Computed properties of Ge4As3PSe4 (P1)

Ge4As3PSe4 was built from GeAsSe (C2/m) by replacing 25% of the As by P in an ordered pattern.

Our DFT code relaxed the cell in r2SCAN+D3(BJ), with our DFT code's soft PAW datasets, plane waves to 500 eV, Gaussian smearing of 0.1 eV. That geometry also served for LDA (VASP). A copy was also relaxed with the hybrid HSE06+D3(BJ) (VASP) and rVV10 (our DFT code).

Computing times, on virtual CPUs of a shared AMD EPYC server
Method | k-points | One run
r2SCAN+D3(BJ) (our DFT code) | 6×5×5 | 3 min on 2 CPUs
rVV10 (our DFT code) | 6×5×5 | 1.9 min on 2 CPUs
LDA (VASP) | 6×5×5 | not given
r2SCAN (our DFT code) | 6×5×5 | 98 s on 2 CPUs
HSE06+D3(BJ) (VASP) | 3×2×2 | not given
One run is the wall time to compute the 12-atom cell from scratch, at fixed geometry with those k-points, plus any analysis of its bands, orbitals and charges, which differs between methods. Semilocal runs correct the energies, forces and stresses of HSE06+D3(BJ) (VASP) for a coarse k-mesh, and a single run's time leaves them out.

The formation energy's elemental references include orthorhombic P. HSE06+D3(BJ) (VASP): In tests on layered crystals, this functional made a layer's own lattice about 1% too small, and put the layers about 3% too close. The HSE06+D3(BJ) k-mesh is coarse, which can put its gap about 0.05 eV off.

The crystal is triclinic (P1). Its primitive cell in POSCAR format:
Ge4As3PSe4
1.0
-5.7646 1.9028 -0.0157
-0.0008 7.6086 -0.0002
0.5247 3.8043 -6.7152
Ge P As Se
4 1 3 4
Direct
0.9009 0.171 0.7071
0.9013 0.671 0.7079
0.1019 0.8259 0.2901
0.1017 0.3331 0.29
0.1816 0.66 0.0892
0.2004 0.1598 0.0799
0.8016 0.3409 0.9171
0.8062 0.8372 0.9227
0.7094 0.3804 0.3826
0.71 0.8819 0.3835
0.2925 0.6185 0.6149
0.2925 0.1202 0.6149

Method | Band gap (eV) | Formation energy (eV/atom) | Volume per atom (Å³) | Harmonic-mean hole mass (m_e)
r2SCAN+D3(BJ) | 0.69 | −0.132 | 24.55 | 0.47
HSE06+D3(BJ) | 1.00 | −0.126 | 22.84 | n/a
rVV10 | 0.04 | −0.082 | 25.53 | n/a
LDA | 0.21 | n/a | n/a | n/a

In r2SCAN+D3(BJ) the valence edge is mainly Se p; the conduction edge is mainly Se p and Ge s.

At 0 K, r2SCAN+D3(BJ) finds no imaginary vibration at the zone centre. Its r2SCAN+D3(BJ) energy of mixing from GeAsSe and GePSe in the C2/m structure is +3 meV/atom.